Relaxed structures: GeSi4C4Sn

In GeSi4C4Sn, every Ge atom was replaced by V or Pb. Each began in the structure of GeSi4C4Sn, and the atoms and the lattice relaxed within its symmetry.

PbSi4C4Sn (P3m1), held on the lattice of GeSi4C4Sn, relaxed in PBE (VASP):
{"group": "P3m1", "cell": {"a": 3.293, "c": 14.223}, "sites": [["C", "1b", "1/3", "2/3", 0.2174], ["C", "1b", "1/3", "2/3", 0.8894], ["C", "1c", "2/3", "1/3", 0.0535], ["C", "1c", "2/3", "1/3", 0.4224], ["Pb", "1a", 0, 0, 0.6842], ["Si", "1a", 0, 0, 0.865], ["Si", "1b", "1/3", "2/3", 0.0204], ["Si", "1c", "2/3", "1/3", 0.1826], ["Si", "1c", "2/3", "1/3", 0.5483], ["Sn", "1b", "1/3", "2/3", 0.3668]]}
